Relaxed structures: Mo2RhNi

In Mo2RhNi, every Ni atom was replaced by Co, Ag or Pt. Each began in the structure of Mo2RhNi, and the atoms and the lattice relaxed within its symmetry.

Mo2RhNi (Pmmm), relaxed in HSE06 (our DFT code):
{"group": "Pmmm", "cell": {"a": 2.676, "b": 3.851, "c": 5.257}, "sites": [["Mo", "2q", 0, 0, 0.243], ["Ni", "1f", 0.5, 0.5, 0], ["Rh", "1h", 0.5, 0.5, 0.5]]}

Mo2RhAg (Pmmm), relaxed in PBEsol (our DFT code):
{"group": "Pmmm", "cell": {"a": 2.705, "b": 4.078, "c": 5.422}, "sites": [["Ag", "1f", 0.5, 0.5, 0], ["Mo", "2q", 0, 0, 0.2647], ["Rh", "1h", 0.5, 0.5, 0.5]]}

Mo2RhAg (Pmmm), relaxed in HSE06 (our DFT code):
{"group": "Pmmm", "cell": {"a": 2.704, "b": 4.1, "c": 5.437}, "sites": [["Ag", "1f", 0.5, 0.5, 0], ["Mo", "2q", 0, 0, 0.2667], ["Rh", "1h", 0.5, 0.5, 0.5]]}

Mo2RhPt (Pmmm), relaxed in BEEF-vdW (VASP):
{"group": "Pmmm", "cell": {"a": 2.741, "b": 4.047, "c": 5.489}, "sites": [["Mo", "2q", 0, 0, 0.2601], ["Pt", "1f", 0.5, 0.5, 0], ["Rh", "1h", 0.5, 0.5, 0.5]]}

Mo2RhPt (Pmmm), relaxed in HSE06 (our DFT code):
{"group": "Pmmm", "cell": {"a": 2.694, "b": 4.005, "c": 5.406}, "sites": [["Mo", "2q", 0, 0, 0.2604], ["Pt", "1f", 0.5, 0.5, 0], ["Rh", "1h", 0.5, 0.5, 0.5]]}

Mo2RhAg (Pmmm), held on the lattice of Mo2RhNi, relaxed in r2SCAN (our DFT code):
{"group": "Pmmm", "cell": {"a": 2.686, "b": 3.861, "c": 5.302}, "sites": [["Ag", "1f", 0.5, 0.5, 0], ["Mo", "2q", 0, 0, 0.2603], ["Rh", "1h", 0.5, 0.5, 0.5]]}

Mo2RhAg (Pmmm), held on the lattice of Mo2RhNi, relaxed in PBEsol (our DFT code):
{"group": "Pmmm", "cell": {"a": 2.672, "b": 3.838, "c": 5.28}, "sites": [["Ag", "1f", 0.5, 0.5, 0], ["Mo", "2q", 0, 0, 0.2601], ["Rh", "1h", 0.5, 0.5, 0.5]]}

Mo2RhAg (Pmmm), held on the lattice of Mo2RhNi, relaxed in HSE06 (our DFT code):
{"group": "Pmmm", "cell": {"a": 2.676, "b": 3.851, "c": 5.257}, "sites": [["Ag", "1f", 0.5, 0.5, 0], ["Mo", "2q", 0, 0, 0.2605], ["Rh", "1h", 0.5, 0.5, 0.5]]}
